Relaxed structures: Sn

Films of Sn with (0001) faces were cut to different thicknesses. Each has the bulk's composition, and bare surfaces. The in-plane lattice was held at the bulk's, and all atoms relaxed.

The (0001) surface of Sn (P63/mmc), 5.3 Å film, relaxed in r2SCAN (our DFT code):
2
Lattice="3.4041 0 0 -1.702 2.948 0 0 0 15.6658" pbc="T T F"
Sn 1.702 0.983 6.57
Sn 0 1.965 9.096

The (0001) surface of Sn (P63/mmc), 5.3 Å film, relaxed in PBEsol (GPAW):
2
Lattice="3.3655 0 0 -1.6827 2.9146 0 0 0 15.6658" pbc="T T F"
Sn 1.683 0.972 6.566
Sn 0 1.943 9.099

The (0001) surface of Sn (P63/mmc), 5.3 Å film, relaxed in MS0 (VASP):
2
Lattice="3.3817 0 0 -1.6909 2.9287 0 0 0 15.6658" pbc="T T F"
Sn 1.691 0.976 6.561
Sn 0 1.952 9.105

The (0001) surface of Sn (P63/mmc), 10.7 Å film, relaxed in r2SCAN (our DFT code):
4
Lattice="3.4041 0 0 -1.702 2.948 0 0 0 20.9974" pbc="T T F"
Sn 1.702 0.983 6.246
Sn 0 1.965 8.799
Sn 1.702 0.983 12.198
Sn 0 1.965 14.752

The (0001) surface of Sn (P63/mmc), 10.7 Å film, relaxed in PBEsol (GPAW):
4
Lattice="3.3655 0 0 -1.6827 2.9146 0 0 0 20.9974" pbc="T T F"
Sn 1.683 0.972 6.454
Sn 0 1.943 9.047
Sn 1.683 0.972 11.951
Sn 0 1.943 14.543

The (0001) surface of Sn (P63/mmc), 10.7 Å film, relaxed in MS0 (VASP):
4
Lattice="3.3817 0 0 -1.6909 2.9287 0 0 0 20.9974" pbc="T T F"
Sn 1.691 0.976 6.484
Sn 0 1.952 9.066
Sn 1.691 0.976 11.932
Sn 0 1.952 14.513

The (0001) surface of Sn (P63/mmc), 16.0 Å film, relaxed in r2SCAN (our DFT code):
6
Lattice="3.4041 0 0 -1.702 2.948 0 0 0 26.329" pbc="T T F"
Sn 1.702 0.983 6.192
Sn 0 1.965 8.795
Sn 1.702 0.983 11.863
Sn 0 1.965 14.466
Sn 1.702 0.983 17.534
Sn 0 1.965 20.137

The (0001) surface of Sn (P63/mmc), 16.0 Å film, relaxed in PBEsol (GPAW):
6
Lattice="3.3655 0 0 -1.6827 2.9146 0 0 0 26.329" pbc="T T F"
Sn 1.683 0.972 6.36
Sn 0 1.943 9.003
Sn 1.683 0.972 11.828
Sn 0 1.943 14.501
Sn 1.683 0.972 17.326
Sn 0 1.943 19.969

The (0001) surface of Sn (P63/mmc), 16.0 Å film, relaxed in MS0 (VASP):
6
Lattice="3.3817 0 0 -1.6909 2.9287 0 0 0 26.329" pbc="T T F"
Sn 1.691 0.976 6.354
Sn 0 1.952 9
Sn 1.691 0.976 11.824
Sn 0 1.952 14.505
Sn 1.691 0.976 17.329
Sn 0 1.952 19.975

The (0001) surface of Sn (P63/mmc), 21.3 Å film, relaxed in r2SCAN (our DFT code) (doubtful):
8
Lattice="3.4041 0 0 -1.702 2.948 0 0 0 31.6605" pbc="T T F"
Sn 1.702 0.983 6.457
Sn 0 1.965 9.007
Sn 1.702 0.983 11.763
Sn 0 1.965 14.481
Sn 1.702 0.983 17.18
Sn 0 1.965 19.898
Sn 1.702 0.983 22.653
Sn 0 1.965 25.203

The (0001) surface of Sn (P63/mmc), 21.3 Å film, relaxed in PBEsol (GPAW):
8
Lattice="3.3655 0 0 -1.6827 2.9146 0 0 0 31.6605" pbc="T T F"
Sn 1.683 0.972 6.496
Sn 0 1.943 9.061
Sn 1.683 0.972 11.786
Sn 0 1.943 14.492
Sn 1.683 0.972 17.169
Sn 0 1.943 19.874
Sn 1.683 0.972 22.599
Sn 0 1.943 25.164

The (0001) surface of Sn (P63/mmc), 21.3 Å film, relaxed in MS0 (VASP):
8
Lattice="3.3817 0 0 -1.6909 2.9287 0 0 0 31.6605" pbc="T T F"
Sn 1.691 0.976 6.609
Sn 0 1.952 9.149
Sn 1.691 0.976 11.823
Sn 0 1.952 14.505
Sn 1.691 0.976 17.155
Sn 0 1.952 19.838
Sn 1.691 0.976 22.512
Sn 0 1.952 25.052
